AlScGe2O7 (C2)

AlScGe2O7 was modelled from YScGe2O7 (C2) by replacing Y by Al.

We optimised the atoms and lattice with plane-wave r2SCAN in VASP, keeping the symmetry. We then ran the hybrid HSE06 (VASP) on the result. For comparison we relaxed it with PBEsol (VASP).

Computing times, on virtual CPUs of a shared AMD EPYC server
Method | k-points | One run
r2SCAN (VASP) | 5×5×5 | 3.5 min on 2 CPUs
PBEsol (VASP) | 5×5×5 | 3 min on 1 CPU
revTPSS (VASP) | 5×5×5 | 9.6 min on 1 CPU
MS1 (VASP) | 5×5×5 | 6.1 min on 1 CPU
HSE06 (VASP) | 3×3×3 | 8.9 min on 12 CPUs
One run is the wall time to compute the 11-atom cell from scratch, at fixed geometry with those k-points, plus any analysis of its bands, orbitals and charges, which differs between methods. Semilocal runs correct the energies, forces and stresses of HSE06 (VASP) for a coarse k-mesh, and a single run's time leaves them out.

An atom moved by 1.1 Å as the cell relaxed, so its bonds may not be those that it was built with. The HSE06 k-mesh is coarse, which can put its gap about 0.05 eV off.

Property | r2SCAN | HSE06 | PBEsol
Band gap (eV) | 4.65 | 5.86 | 3.93
Formation energy (eV/atom) | −2.628 | n/a | −2.484
Volume per atom (Å³) | 11.33 | n/a | 11.33
Bulk modulus (GPa) | 164 | n/a | 154
Harmonic-mean electron mass (m_e) | 0.438 | 0.423 | 0.417
Harmonic-mean hole mass (m_e) | 3.45 | 3.36 | 3.54

In r2SCAN the gap is indirect; the valence edge is mainly O p; the conduction edge is mainly O s and Ge s.

At 0 K, PBEsol finds no imaginary vibration at the zone centre.

The crystal is monoclinic (C2). Its primitive cell in POSCAR format:
AlScGe2O7
1.0
3.1746 -4.1756 -0.0032
3.1746 4.1756 -0.0032
-0.9264 0 4.7036
O Sc Ge Al
7 1 2 1
Direct
0.6287 0.3713 0.5
0.3073 0.875 0.2593
0.125 0.6927 0.7407
0.8108 0.7248 0.1882
0.2752 0.1892 0.8118
0.6841 0.9162 0.7856
0.0838 0.3159 0.2144
0.4141 0.5859 0
0.9405 0.5273 0.408
0.4727 0.0595 0.592
0.0278 0.9722 0

Sc has 6 O at 2.07 to 2.35 Å; Al has 6 O at 1.88 to 2.02 Å; Ge has 4 O at 1.74 to 1.76 Å.